Relaxed structures: Ti2Ni2GeSi

Films of Ti2Ni2GeSi with (100) faces were cut to different thicknesses. Each has the bulk's composition, and bare surfaces. Indices refer to the conventional cell of the ordered crystal (Pmn21). The in-plane lattice was held at the bulk's, and all atoms relaxed.

The (100) surface of Ti2Ni2GeSi (Pmn21), 3.7 Å film, relaxed in PBE (VASP):
12
Lattice="6.2221 0 0 0 7.096 0 0 0 14.8533" pbc="T T F"
Ge 0.107 0.308 6.203
Ni 2.545 0.819 6.437
Ni 0.568 2.863 6.444
Si 2.899 3.234 6.428
Ti 4.748 5.158 6.603
Ti 1.549 5.357 7.228
Ti 4.674 1.809 7.625
Ti 1.474 1.61 8.251
Ni 3.677 4.367 8.417
Ni 5.654 6.411 8.409
Si 3.323 6.782 8.425
Ge 6.115 3.856 8.651

The (100) surface of Ti2Ni2GeSi (Pmn21), 5.6 Å film, relaxed in PBE (VASP):
18
Lattice="6.2221 0 0 0 7.096 0 0 0 16.7066" pbc="T T F"
Ge 5.86 0.522 6.204
Si 2.997 3.052 6.361
Ni 3.395 0.706 6.493
Ni 0.693 2.714 6.478
Ti 4.683 5.092 6.636
Ti 1.611 5.649 6.645
Ti 1.553 1.409 8.353
Ti 4.657 2.105 8.353
Ge 0.238 4.115 8.353
Ni 2.725 4.174 8.353
Si 3.395 6.511 8.353
Ni 5.888 6.531 8.353
Ti 4.683 5.092 10.071
Ti 1.611 5.649 10.061
Ni 3.395 0.706 10.214
Ni 0.693 2.714 10.228
Si 2.997 3.052 10.345
Ge 5.86 0.522 10.502

The (100) surface of Ti2Ni2GeSi (Pmn21), 7.4 Å film, relaxed in PBE (VASP):
24
Lattice="6.2221 0 0 0 7.096 0 0 0 18.5599" pbc="T T F"
Ge 6.133 0.575 6.235
Si 3.004 2.961 6.363
Ni 3.713 0.623 6.65
Ni 0.684 2.92 6.618
Ti 4.558 5.092 6.562
Ti 1.535 5.547 6.577
Ti 1.689 1.35 8.216
Ti 4.761 2.191 8.226
Ni 2.51 4.025 8.403
Ge 0.054 4.372 8.369
Si 3.185 6.277 8.378
Ni 5.511 6.643 8.359
Ni 3.712 0.477 10.157
Ge 6.168 0.824 10.191
Si 3.037 2.729 10.182
Ni 0.711 3.095 10.2
Ti 4.533 4.898 10.344
Ti 1.461 5.739 10.334
Ni 2.509 4.171 11.91
Ni 5.538 6.468 11.942
Ti 1.664 1.544 11.998
Ti 4.687 1.999 11.983
Si 3.218 6.509 12.197
Ge 0.089 4.123 12.325
